Relaxed structures from a DFT study of Ta on Be's site in BeO (P63mc)

They can include metastable forms and reference structures, such as a clean host or a free molecule. Learned potentials proposed many of the starting structures, and made any amorphous part.

A periodic cell (Be111O112Ta, charge +1, atomic moments summing to 1.6 μB), relaxed in r2SCAN:
224
Lattice="-1.3454 11.6517 -4.3705 -9.4179 6.991 4.3705 9.4179 -2.3303 8.741" pbc="T T T"
O -1.347 8.55 -2.723
O -2.701 10.87 -2.721
O 0.008 10.87 -2.721
O -4.045 13.199 -2.719
Be -1.347 10.096 -2.178
Be -2.719 12.412 -2.129
O -0.001 3.478 -0.62
O -1.381 5.52 -0.536
O -2.699 7.792 -0.536
O 0 7.794 -0.535
O -4.041 10.1 -0.531
O -1.348 10.108 -0.533
O 1.347 10.102 -0.533
O -5.381 12.422 -0.532
O -2.706 12.42 -0.504
O -6.709 14.738 -0.537
Ta 0.001 1.554 -0.243
Be -1.401 4.021 0.019
Be -2.714 6.258 0.006
Be 0 6.26 0.002
Be -4.037 8.553 0
Be -1.347 8.559 0.002
Be 1.351 8.556 0.003
Be -5.379 10.876 0.002
Be -2.695 10.871 0.016
Be 0.001 10.87 0.015
Be -6.719 13.2 -0.001
Be -4.041 13.203 0.016
Be -1.346 13.203 0.012
Be -8.046 15.493 0.005
Be -5.37 15.527 0.001
Be -9.327 17.748 0.017
O -4.031 3.88 1.649
O -4.021 8.549 1.649
O -6.691 8.553 1.625
O -8.048 10.903 1.626
O 2.673 10.878 1.647
O -6.715 13.215 1.648
O -5.375 15.537 1.649
O -1.345 3.894 1.653
O 1.345 3.893 1.653
O -5.375 6.21 1.654
O -2.69 6.222 1.657
O 0.001 6.221 1.652
O 2.693 6.218 1.658
O -1.341 8.549 1.652
O 1.344 8.547 1.654
O 4.032 8.544 1.656
O -5.378 10.876 1.656
O -2.692 10.873 1.659
O -0.006 10.873 1.658
O -9.418 13.212 1.653
O -4.037 13.206 1.659
O -1.347 13.205 1.656
O -8.065 15.53 1.655
O -0.001 1.554 1.828
Be 1.373 0.76 2.242
Be -2.692 3.107 2.194
Be 0 3.139 2.244
Be 2.693 3.105 2.194
Be -4.025 5.435 2.188
Be 4.03 5.428 2.188
Be -1.344 5.456 2.199
Be 1.345 5.454 2.199
Be -5.34 7.764 2.18
Be -2.678 7.774 2.191
Be 0 7.775 2.191
Be 2.682 7.768 2.191
Be -6.718 10.104 2.174
Be -4.031 10.1 2.19
Be -1.348 10.099 2.194
Be 1.332 10.098 2.19
Be 3.994 10.095 2.18
Be -5.378 12.431 2.189
Be -2.69 12.427 2.189
Be -0.003 12.427 2.189
Be -8.055 12.467 2.18
Be -9.416 14.769 2.187
Be -6.715 14.765 2.188
Be -4.037 14.757 2.189
Be -8.056 17.08 2.194
O -7.753 7.583 3.749
O 6.407 9.914 3.75
O 4.04 0.777 3.84
O -2.681 3.101 3.839
O 2.684 3.099 3.84
O 5.379 3.105 3.837
O -6.672 5.364 3.833
O -4.011 5.425 3.837
O -1.339 5.437 3.844
O 1.341 5.434 3.845
O 4.019 5.412 3.838
O 5.328 7.695 3.833
O -5.292 7.758 3.834
O -2.665 7.767 3.842
O 0 7.765 3.843
O 2.67 7.756 3.841
O -6.752 10.085 3.84
O -4.037 10.1 3.841
O -1.352 10.098 3.843
O 1.318 10.096 3.84
O 3.947 10.089 3.834
O -5.382 12.427 3.839
O -2.691 12.427 3.839
O -0.002 12.428 3.838
O -8.037 12.511 3.835
O -6.714 14.782 3.838
O -4.039 14.756 3.836
O 1.359 0.767 3.866
O 0 3.121 3.87
Be 4.033 -0.774 4.37
Be 2.696 1.551 4.386
Be 5.38 1.557 4.371
Be -1.347 3.889 4.389
Be 1.348 3.886 4.389
Be 4.029 3.871 4.373
Be -5.342 6.192 4.37
Be -2.676 6.214 4.376
Be 0.002 6.216 4.379
Be 2.682 6.205 4.376
Be 5.356 6.171 4.374
Be 6.637 8.427 4.387
Be -6.58 8.524 4.389
Be -3.988 8.546 4.377
Be -1.335 8.546 4.377
Be 1.333 8.542 4.375
Be 3.999 8.523 4.37
Be -5.372 10.88 4.375
Be -2.691 10.876 4.374
Be -0.014 10.875 4.373
Be 2.641 10.873 4.376
Be 5.235 10.855 4.389
Be -8.017 11.012 4.39
Be -6.702 13.247 4.378
Be -4.034 13.199 4.369
Be -1.346 13.198 4.37
Be 1.343 13.2 4.368
Be -5.377 15.544 4.371
Be -2.692 15.514 4.352
O 6.691 -0.768 5.996
O 2.69 1.554 6.029
O 5.379 1.555 6.027
O -1.347 3.888 6.036
O 1.348 3.886 6.035
O 4.033 3.879 6.023
O 6.716 3.897 6.016
O -5.374 6.212 6.02
O -2.683 6.214 6.029
O 0.001 6.213 6.036
O 2.685 6.209 6.029
O 5.373 6.209 6.024
O -6.719 8.538 6.022
O -4.027 8.544 6.026
O -1.339 8.543 6.031
O 1.34 8.541 6.03
O 4.031 8.541 6.019
O -5.387 10.867 6.02
O -2.693 10.872 6.023
O -0.005 10.874 6.023
O 2.683 10.869 6.024
O -4.043 13.188 6.017
O -1.346 13.2 6.026
O 1.352 13.188 6.017
O -2.702 15.499 5.995
Be 6.719 0.782 6.544
Be 8.055 3.146 6.55
Be -4.061 14.724 6.549
Be -1.345 14.747 6.543
Be 4.03 0.777 6.558
Be 0 3.103 6.555
Be 2.693 3.104 6.559
Be 5.377 3.111 6.555
Be -4.029 5.435 6.554
Be -1.342 5.438 6.564
Be 1.344 5.436 6.564
Be 4.032 5.43 6.556
Be 6.72 5.446 6.556
Be -5.363 7.761 6.566
Be -2.685 7.769 6.556
Be 0 7.766 6.562
Be 2.686 7.765 6.553
Be 5.365 7.757 6.565
Be -4.034 10.096 6.558
Be -1.347 10.1 6.554
Be 1.337 10.098 6.556
Be 4.019 10.088 6.565
Be -2.694 12.421 6.555
Be 0.001 12.421 6.555
Be 2.695 12.417 6.556
O 4.036 0.776 8.209
O 6.75 0.764 8.211
O 0.001 3.1 8.201
O 2.695 3.103 8.206
O 5.381 3.108 8.209
O -4.036 5.441 8.203
O -1.339 5.441 8.235
O 1.339 5.44 8.235
O 4.039 5.434 8.204
O -2.693 7.773 8.202
O 0 7.761 8.235
O 2.695 7.77 8.2
O -1.347 10.103 8.203
O 1.345 10.101 8.204
O -2.693 12.427 8.207
O 0.002 12.426 8.209
O -1.345 14.784 8.209
Be 5.37 1.559 8.744
Be 1.348 3.862 8.722
Be 4.036 3.882 8.74
Be -2.707 6.226 8.723
Be 0 6.214 8.739
Be 2.709 6.221 8.722
Be -1.361 8.558 8.723
Be 1.361 8.556 8.723
Be -2.696 10.876 8.737
Be -0.002 10.874 8.739
Be -1.345 13.191 8.742
O 1.357 3.847 10.366
O -1.37 8.573 10.367
O 0 6.214 10.529
Be -1.469 5.366 10.848
Be 1.469 5.365 10.847
Be 0 7.911 10.848
Be 2.716 3.072 10.92

A periodic cell (Be111O112Ta, charge -1), relaxed in r2SCAN:
224
Lattice="-1.3454 11.6517 -4.3705 -9.4179 6.991 4.3705 9.4179 -2.3303 8.741" pbc="T T T"
O -1.346 8.558 -2.727
O -2.696 10.876 -2.726
O 0.004 10.878 -2.73
O -4.049 13.204 -2.72
Be -1.347 10.116 -2.197
Be -2.67 12.46 -2.204
O -1.408 5.576 -0.522
O -2.705 7.817 -0.537
O 0.001 7.814 -0.532
O -4.047 10.11 -0.534
O -1.349 10.118 -0.541
O 1.347 10.115 -0.539
O -5.382 12.42 -0.532
O -2.697 12.43 -0.527
O -6.707 14.733 -0.537
O 0.001 3.677 -0.421
Be -2.724 6.283 0.009
Be 0.002 6.266 0.003
Be -4.044 8.566 -0.003
Be -1.349 8.573 -0.003
Be 1.353 8.569 -0.002
Be -5.394 10.873 0.014
Be -2.697 10.887 -0.004
Be -0.001 10.889 -0.007
Be -6.72 13.194 0.002
Be -4.035 13.198 0.001
Be -8.047 15.496 0.002
Be -9.351 17.78 -0.004
Be -1.408 4.061 0.086
O -5.371 6.205 1.648
O -6.685 8.542 1.594
O -4.027 8.556 1.646
O -8.059 10.95 1.642
O -0.004 10.876 1.648
O 2.681 10.876 1.643
O -6.709 13.231 1.648
O -1.343 13.2 1.644
O -5.375 15.544 1.643
O -4.036 3.883 1.653
O -1.377 3.936 1.708
O 1.381 3.933 1.709
O -2.7 6.243 1.664
O 0.003 6.235 1.661
O 2.706 6.234 1.666
O 4.035 8.544 1.65
O -1.343 8.557 1.65
O 1.347 8.554 1.651
O -5.397 10.873 1.662
O -2.696 10.876 1.65
O -9.415 13.237 1.661
O -4.036 13.2 1.651
O -8.064 15.539 1.655
O -0.002 1.625 1.774
Be 1.325 0.809 2.163
Be -2.692 3.109 2.195
Be 0.001 3.143 2.21
Be 2.697 3.104 2.195
Be -4.03 5.439 2.186
Be 4.034 5.422 2.189
Be -1.351 5.474 2.215
Be 1.356 5.471 2.215
Be -5.363 7.768 2.175
Be -2.689 7.788 2.191
Be 0.002 7.784 2.188
Be 2.694 7.78 2.191
Be -6.806 10.073 2.2
Be -4.051 10.105 2.184
Be -1.35 10.106 2.184
Be 1.34 10.105 2.183
Be 4.026 10.1 2.176
Be -5.385 12.423 2.186
Be -2.689 12.428 2.178
Be 0.003 12.428 2.178
Be -8.051 12.479 2.195
Be -9.416 14.782 2.187
Be -6.714 14.775 2.187
Be -4.038 14.754 2.179
Be -8.069 17.1 2.182
O -7.738 7.534 3.7
O 6.398 9.866 3.715
O 1.355 0.779 3.841
O 4.048 0.778 3.837
O -2.688 3.101 3.843
O 2.695 3.096 3.843
O 5.388 3.1 3.839
O -6.668 5.349 3.835
O -4.014 5.429 3.834
O 4.023 5.406 3.839
O 5.328 7.679 3.836
O -5.298 7.764 3.831
O -2.667 7.778 3.84
O 0.003 7.774 3.839
O 2.676 7.764 3.839
Ta -9.411 8.663 3.844
O -4.037 10.102 3.838
O -1.349 10.1 3.837
O 1.325 10.097 3.836
O 3.96 10.093 3.831
O -5.379 12.428 3.839
O -2.688 12.423 3.831
O 0.005 12.423 3.83
O -8.006 12.565 3.849
O -4.047 14.743 3.819
O -6.707 14.803 3.837
O 0.002 3.135 3.866
O -1.341 5.456 3.854
O 1.347 5.451 3.855
O -6.758 10.094 3.86
Be 4.04 -0.771 4.366
Be 2.695 1.546 4.37
Be 5.399 1.548 4.385
Be 0.002 1.561 4.354
Be -4.026 3.876 4.368
Be -1.344 3.89 4.375
Be 1.351 3.887 4.376
Be 4.037 3.865 4.374
Be -5.359 6.199 4.36
Be -2.684 6.223 4.375
Be 0.004 6.223 4.385
Be 2.694 6.212 4.376
Be 5.363 6.174 4.371
Be -6.648 8.506 4.377
Be -4.003 8.547 4.374
Be -1.333 8.548 4.378
Be 1.34 8.545 4.377
Be 4.02 8.529 4.363
Be 6.664 8.459 4.371
Be 5.306 10.838 4.379
Be -5.384 10.871 4.372
Be -2.692 10.875 4.369
Be -0.007 10.874 4.37
Be 2.663 10.87 4.372
Be -4.034 13.195 4.366
Be -1.341 13.195 4.364
Be 1.356 13.193 4.363
Be -6.688 13.269 4.381
Be -2.694 15.506 4.355
Be -5.367 15.553 4.367
Be -8.007 11.049 4.458
O 2.7 1.545 6.019
O 5.401 1.55 6.033
O -1.348 3.879 6.017
O 1.356 3.876 6.017
O 4.042 3.876 6.019
O 6.715 3.912 6.015
O -5.377 6.217 6.013
O -2.691 6.221 6.017
O 0.004 6.21 6.026
O 2.701 6.213 6.018
O 5.378 6.215 6.021
O -6.712 8.541 6.019
O -4.024 8.544 6.025
O -1.334 8.54 6.028
O 1.343 8.537 6.027
O 4.034 8.542 6.016
O -5.378 10.864 6.022
O -2.688 10.86 6.02
O 0.002 10.861 6.018
O 2.689 10.86 6.024
O -4.048 13.165 6.014
O -1.342 13.166 6.013
O 1.365 13.161 6.011
O -2.731 15.419 5.976
Be 0.003 3.101 6.543
Be 2.701 3.096 6.549
Be -4.033 5.442 6.548
Be 1.357 5.427 6.549
Be -2.691 12.412 6.55
Be -1.343 14.734 6.519
Be 4.056 0.776 6.552
Be 6.814 0.752 6.573
Be 5.391 3.102 6.556
Be 8.057 3.16 6.565
Be -1.348 5.43 6.55
Be 4.043 5.43 6.553
Be 6.722 5.457 6.553
Be -5.372 7.767 6.559
Be -2.681 7.77 6.561
Be 0.005 7.754 6.582
Be 2.691 7.766 6.557
Be 5.377 7.774 6.556
Be -4.031 10.091 6.559
Be -1.34 10.092 6.56
Be 1.344 10.089 6.562
Be 4.035 10.088 6.56
Be 0.007 12.412 6.55
Be 2.701 12.408 6.554
Be -4.051 14.713 6.552
O 4.046 0.77 8.204
O 6.761 0.776 8.234
O 0.003 3.088 8.184
O 2.71 3.086 8.188
O 5.385 3.112 8.211
O -4.039 5.445 8.19
O -1.368 5.412 8.172
O 1.377 5.408 8.169
O 4.049 5.431 8.194
O 0.004 7.739 8.233
O -2.68 7.773 8.201
O 2.688 7.769 8.199
O -1.338 10.099 8.203
O 1.344 10.098 8.205
O -2.69 12.416 8.202
O 0.006 12.418 8.205
O -1.343 14.753 8.188
Be 5.387 1.552 8.742
Be 1.358 3.849 8.721
Be 4.037 3.878 8.736
Be -2.692 6.217 8.714
Be 2.702 6.211 8.712
Be -2.685 10.87 8.74
Be 0.002 10.872 8.746
Be -1.343 13.198 8.729
Be 0.006 6.138 8.75
Be -1.33 8.542 8.759
Be 1.337 8.54 8.759
O 1.397 3.76 10.343
O 0.012 5.821 10.278
O -2.724 6.215 10.338
O -1.354 8.623 10.383
Be -1.423 5.372 10.837
Be 1.439 5.354 10.823
Be 2.716 3.055 10.92
Be -0.001 7.993 11.101

A periodic cell (Be111O112Ta, charge -3), relaxed in r2SCAN:
224
Lattice="-1.3454 11.6517 -4.3705 -9.4179 6.991 4.3705 9.4179 -2.3303 8.741" pbc="T T T"
O -1.344 8.527 -2.713
O -2.697 10.812 -2.61
O 0.007 10.809 -2.609
O -4.096 13.23 -2.613
Be -2.705 12.42 -2.153
Be -1.347 10.063 -2.127
O -1.39 5.512 -0.528
O -2.7 7.789 -0.534
O 0.004 7.782 -0.529
O -4.053 10.088 -0.517
O -1.346 10.089 -0.49
O 1.36 10.091 -0.507
O -5.403 12.422 -0.517
O -2.711 12.418 -0.492
O -6.72 14.742 -0.535
O 0 3.503 -0.231
Be -2.717 6.248 -0.008
Be 0.001 6.225 -0.012
Be -1.349 8.544 0.008
Be 1.357 8.546 0.004
Be -4.052 8.551 0.007
Be -2.709 10.868 0.024
Be 0.006 10.871 0.017
Be -6.733 13.193 0.009
Be -4.055 13.195 0.02
Be -1.348 13.2 -0.005
Be -8.061 15.499 -0.004
Be -5.391 15.535 0.003
Be -1.39 4.013 0.117
Be 1.39 4.011 0.119
Be -5.404 10.864 0.065
Be -9.332 17.764 0.122
O -5.387 6.216 1.647
O -6.722 8.515 1.573
O -4.04 8.547 1.645
O 1.349 8.547 1.649
O 4.042 8.553 1.644
O -8.096 10.9 1.574
O -5.299 10.926 1.634
O 2.695 10.874 1.65
O -1.348 13.201 1.646
O -5.39 15.543 1.645
O -4.055 3.896 1.652
O -2.703 6.233 1.653
O 0.002 6.218 1.653
O 2.706 6.233 1.653
O -1.342 8.541 1.651
O -2.675 10.872 1.661
O 0.004 10.871 1.657
O -9.418 13.208 1.652
O -6.728 13.208 1.651
O -4.035 13.222 1.657
O -8.064 15.52 1.662
O 0 1.55 1.812
O -1.401 3.926 1.755
O 1.4 3.923 1.757
Be 1.358 0.768 2.216
Be -2.728 3.123 2.234
Be -0.001 3.119 2.202
Be 2.728 3.121 2.235
Be -4.056 5.446 2.173
Be 4.058 5.442 2.171
Be -1.36 5.465 2.211
Be 1.364 5.463 2.212
Be -5.418 7.787 2.171
Be -2.708 7.784 2.172
Be 0.004 7.773 2.173
Be 2.713 7.784 2.172
Be -4.075 10.117 2.172
Be -1.347 10.106 2.18
Be 1.355 10.112 2.178
Be 4.075 10.123 2.175
Be -8.074 12.393 2.174
Be -5.386 12.39 2.174
Be -2.696 12.429 2.184
Be -0.001 12.433 2.188
Be -9.418 14.746 2.182
Be -6.723 14.745 2.187
Be -4.041 14.756 2.174
Be -8.058 17.067 2.226
Be -7.31 9.763 2.402
O 5.388 3.113 3.826
O -6.691 5.362 3.842
O -4.034 5.433 3.824
O 4.034 5.417 3.819
O -1.348 5.46 3.844
O 1.352 5.459 3.845
O 5.346 7.696 3.837
O -5.301 7.772 3.839
O -2.676 7.78 3.813
O 0.007 7.781 3.816
O 2.693 7.774 3.812
O -4.038 10.102 3.835
O -1.351 10.111 3.822
O 1.325 10.109 3.819
O 3.956 10.106 3.84
O -5.382 12.428 3.841
O -2.698 12.431 3.822
O 0.004 12.431 3.825
O -8.027 12.502 3.844
O -6.711 14.778 3.837
O -4.047 14.752 3.814
O 1.36 0.765 3.876
O 4.052 0.762 3.853
O -2.709 3.111 3.865
O 0 3.12 3.855
O 2.708 3.104 3.867
Ta -9.417 8.545 3.901
O -6.77 10.075 3.921
O -7.733 7.569 4.136
O 6.386 9.902 4.137
Be -2.706 6.231 4.344
Be 0.002 6.23 4.349
Be 2.714 6.226 4.344
Be -1.348 8.563 4.335
Be 1.36 8.562 4.335
Be -5.391 10.87 4.345
Be 4.055 -0.776 4.387
Be 2.707 1.542 4.391
Be 5.401 1.552 4.427
Be -1.35 3.878 4.354
Be 1.352 3.876 4.355
Be 4.05 3.874 4.381
Be -5.38 6.212 4.358
Be 5.372 6.182 4.361
Be 4.038 8.547 4.358
Be -4.007 8.556 4.362
Be -2.701 10.889 4.364
Be -0.011 10.89 4.364
Be 2.657 10.886 4.363
Be -6.699 13.236 4.365
Be -4.031 13.206 4.362
Be -1.347 13.218 4.414
Be -5.364 15.551 4.366
Be 6.64 8.444 4.493
Be -6.599 8.518 4.491
Be 5.251 10.851 4.492
O -2.718 15.552 5.941
O 2.675 1.547 6.027
O 5.289 1.613 5.995
O -1.351 3.869 5.975
O 1.35 3.865 5.975
O 4.03 3.904 6.018
O 6.726 3.884 6.013
O -5.39 6.216 6.021
O -2.719 6.23 5.968
O 0.001 6.223 5.975
O 2.719 6.232 5.968
O 5.381 6.202 6.02
O -4.026 8.549 6.016
O -1.36 8.563 5.959
O 1.369 8.563 5.96
O 4.046 8.552 6.016
O -5.367 10.883 6.019
O -2.702 10.865 6.008
O 0.007 10.859 6.006
O 2.675 10.883 6.019
O -1.346 13.097 5.985
O -4.033 13.212 6.007
O 1.34 13.204 6.012
O -6.67 8.567 6.127
Be 0.003 7.827 6.448
Be 4.073 0.796 6.543
Be 0 3.101 6.535
Be 2.7 3.099 6.54
Be 5.385 3.072 6.54
Be 8.071 3.072 6.541
Be -4.045 5.443 6.543
Be -1.391 5.418 6.452
Be 1.394 5.416 6.451
Be 4.043 5.433 6.547
Be 6.726 5.424 6.549
Be -2.689 7.779 6.537
Be 2.699 7.776 6.533
Be -1.351 10.115 6.533
Be 1.34 10.109 6.543
Be 2.675 12.436 6.549
Be -2.659 12.453 6.532
Be -0.035 12.451 6.534
Be -3.997 14.781 6.54
Be 5.366 7.748 6.598
Be -5.353 7.768 6.598
Be -4.028 10.103 6.554
Be 4.007 10.097 6.598
Be 7.327 0.435 6.78
Be -1.345 15.446 6.778
O -1.413 5.404 8.025
O 1.416 5.4 8.024
O 0 7.855 8.021
O 4.037 0.78 8.21
O 0.001 3.108 8.166
O 2.702 3.096 8.182
O 5.38 3.11 8.211
O -4.043 5.44 8.182
O 4.048 5.434 8.187
O -2.683 7.774 8.166
O 2.685 7.768 8.166
O -1.35 10.118 8.177
O 1.343 10.116 8.186
O -2.689 12.43 8.204
O -0.003 12.428 8.209
O 6.768 0.756 8.293
Be 0.002 6.22 8.283
O -1.345 14.805 8.294
Be 2.688 1.558 8.735
Be 5.388 1.551 8.714
Be -1.341 3.886 8.697
Be 1.345 3.884 8.698
Be 4.029 3.884 8.733
Be -2.684 6.223 8.701
Be 2.687 6.216 8.7
Be 1.343 8.547 8.7
Be -1.343 8.551 8.7
Be -2.688 10.875 8.734
Be -0.007 10.874 8.734
Be -1.347 13.214 8.715
O 0.003 6.22 9.739
O 1.374 3.896 10.314
O -2.692 6.187 10.315
O -1.32 8.569 10.315
Be -1.113 5.572 10.687
Be 1.12 5.572 10.687
Be 0.004 7.509 10.688
Be 2.654 3.125 10.911

A periodic cell (Be111O112Ta, charge -2, atomic moments summing to 0.7 μB), relaxed in r2SCAN:
224
Lattice="-1.3454 11.6517 -4.3705 -9.4179 6.991 4.3705 9.4179 -2.3303 8.741" pbc="T T T"
O -1.349 8.528 -2.708
O -2.699 10.837 -2.655
O -4.077 13.222 -2.653
O 0.006 10.811 -2.626
Be -1.352 10.078 -2.143
Be -2.696 12.422 -2.143
O -1.399 5.527 -0.53
O -2.708 7.794 -0.532
O -0.001 7.786 -0.529
O -4.061 10.095 -0.517
O -1.353 10.096 -0.496
O 1.36 10.092 -0.508
O -5.4 12.411 -0.517
O -2.723 12.41 -0.48
O -6.718 14.736 -0.535
O -0.027 3.521 -0.411
Be -0.005 6.228 -0.009
Be -2.719 6.253 -0.001
Be -1.353 8.549 0.006
Be 1.353 8.546 0.005
Be -4.056 8.55 0.004
Be -5.413 10.858 0.025
Be -2.712 10.868 0.023
Be 0.006 10.869 0.02
Be -6.732 13.193 0.005
Be -4.055 13.193 0.017
Be -1.347 13.196 -0.017
Be -8.055 15.497 0.001
Be -5.387 15.531 -0.001
Be -1.397 4 0.056
Be -9.338 17.751 0.088
O -5.385 6.215 1.647
O -0.001 6.217 1.649
O -6.717 8.532 1.579
O -4.041 8.547 1.647
O 4.041 8.551 1.645
O -8.067 10.899 1.581
O -1.348 13.197 1.648
O -5.386 15.538 1.646
O -4.051 3.891 1.654
O -1.383 3.905 1.71
O 1.372 3.905 1.706
O -2.705 6.228 1.654
O 2.702 6.226 1.654
O -1.348 8.546 1.651
O 1.347 8.546 1.651
O -5.406 10.86 1.669
O -2.704 10.869 1.668
O -0.003 10.87 1.664
O 2.694 10.875 1.654
O -9.42 13.204 1.65
O -6.727 13.206 1.651
O -4.051 13.195 1.662
O -8.066 15.516 1.662
O 0.008 1.539 1.901
Be 1.361 0.762 2.233
Be -2.712 3.112 2.215
Be -0.001 3.102 2.215
Be 2.707 3.114 2.218
Be -4.052 5.443 2.18
Be -1.357 5.449 2.195
Be 1.353 5.448 2.193
Be 4.049 5.441 2.179
Be -5.42 7.775 2.172
Be -2.704 7.777 2.176
Be -0.001 7.771 2.173
Be 2.705 7.778 2.176
Be -6.85 10.015 2.211
Be -4.067 10.096 2.188
Be -1.355 10.102 2.184
Be 1.35 10.105 2.183
Be 4.074 10.11 2.184
Be -8.081 12.407 2.176
Be -5.4 12.403 2.188
Be -2.696 12.428 2.186
Be -0.002 12.431 2.185
Be -9.419 14.749 2.189
Be -4.046 14.749 2.175
Be -6.723 14.75 2.188
Be -8.062 17.068 2.22
O 5.389 3.101 3.837
O -6.683 5.352 3.838
O -4.032 5.429 3.827
O -1.349 5.449 3.834
O 1.349 5.447 3.832
O 4.032 5.414 3.827
O 5.337 7.692 3.832
O -5.287 7.769 3.837
O -2.671 7.777 3.817
O 0.002 7.777 3.817
O 2.685 7.768 3.817
O -4.035 10.106 3.843
O -1.354 10.113 3.827
O 1.316 10.11 3.825
O 3.937 10.102 3.839
O -5.38 12.428 3.842
O -2.69 12.438 3.837
O -0.008 12.439 3.836
O -8.031 12.508 3.837
O -4.048 14.749 3.815
O -6.713 14.778 3.838
O 1.377 0.759 3.893
O 4.064 0.77 3.86
O -2.704 3.102 3.856
O 0 3.126 3.87
O 2.702 3.101 3.859
O -6.739 10.09 3.883
Ta -9.366 8.518 3.956
O 6.359 9.915 3.972
O -7.697 7.547 4.086
Be -2.701 6.224 4.343
Be 0.001 6.221 4.343
Be 2.701 6.218 4.345
Be -1.346 8.56 4.34
Be 1.351 8.557 4.338
Be 4.053 -0.78 4.386
Be 2.71 1.543 4.389
Be 5.411 1.544 4.385
Be -1.35 3.877 4.356
Be 1.35 3.879 4.36
Be 4.042 3.872 4.374
Be -5.378 6.208 4.364
Be 5.368 6.184 4.367
Be 4.03 8.546 4.359
Be 6.643 8.472 4.431
Be -3.998 8.551 4.367
Be -5.387 10.876 4.375
Be -2.696 10.89 4.369
Be -0.016 10.89 4.364
Be 2.649 10.882 4.369
Be 5.256 10.861 4.434
Be -8.053 10.983 4.425
Be -6.707 13.236 4.37
Be -4.035 13.21 4.367
Be -1.347 13.233 4.384
Be -5.369 15.549 4.365
Be -6.59 8.526 4.457
O 2.701 1.547 6.032
O 5.398 1.548 6.031
O -1.358 3.862 5.982
O 1.354 3.866 5.987
O 4.043 3.876 6.017
O 6.725 3.883 6.016
O -5.386 6.214 6.027
O -2.714 6.228 5.972
O -0.002 6.22 5.974
O 2.713 6.221 5.974
O 5.379 6.203 6.02
O 4.04 8.547 6.014
O -4.02 8.553 6.023
O -1.358 8.566 5.969
O 1.364 8.565 5.966
O -5.37 10.882 6.029
O -2.69 10.889 6.018
O -0.008 10.886 6.012
O 2.677 10.882 6.022
O -4.035 13.208 6.012
O -1.346 13.23 6.03
O 1.34 13.205 6.015
O -2.706 15.525 5.952
O -6.672 8.563 6.111
Be -0.002 3.102 6.53
Be 2.698 3.099 6.548
Be -4.041 5.441 6.548
Be -1.387 5.417 6.461
Be 1.379 5.421 6.468
Be 4.043 5.43 6.545
Be -2.683 7.774 6.539
Be 0.003 7.819 6.457
Be 2.694 7.771 6.528
Be -1.349 10.111 6.544
Be 1.339 10.112 6.542
Be -4.017 14.779 6.543
Be 6.8 0.738 6.555
Be 4.055 0.774 6.559
Be 5.393 3.095 6.555
Be 8.08 3.075 6.552
Be 6.724 5.429 6.557
Be -5.356 7.768 6.588
Be 5.371 7.758 6.578
Be -4.028 10.104 6.557
Be 4.019 10.096 6.578
Be 2.679 12.434 6.553
Be -2.68 12.455 6.55
Be -0.014 12.453 6.551
Be -1.335 14.902 6.579
O -1.411 5.399 8.039
O 0.003 7.85 8.035
O 1.393 5.411 8.052
O 4.028 0.783 8.209
O 6.727 0.778 8.235
O -0.002 3.111 8.166
O 2.698 3.101 8.185
O 5.373 3.112 8.209
O -4.038 5.441 8.193
O 4.042 5.431 8.183
O -2.676 7.767 8.178
O 2.682 7.766 8.164
O -1.35 10.11 8.189
O 1.342 10.115 8.184
O -2.69 12.424 8.207
O -0.004 12.425 8.21
Be -0.015 6.226 8.348
O -1.347 14.77 8.253
Be 2.685 1.564 8.74
Be 5.377 1.556 8.74
Be -1.349 3.891 8.695
Be 1.346 3.897 8.706
Be 4.025 3.887 8.736
Be -2.669 6.208 8.723
Be 2.678 6.206 8.706
Be -1.325 8.539 8.721
Be 1.336 8.547 8.694
Be -2.685 10.871 8.741
Be -0.006 10.871 8.736
Be -1.35 13.207 8.745
O -0.06 6.253 9.806
O 1.36 3.883 10.321
O -2.688 6.212 10.354
O -1.34 8.55 10.352
Be 1.075 5.6 10.745
Be -1.112 5.477 10.79
Be 0.087 7.554 10.789
Be 2.663 3.134 10.913
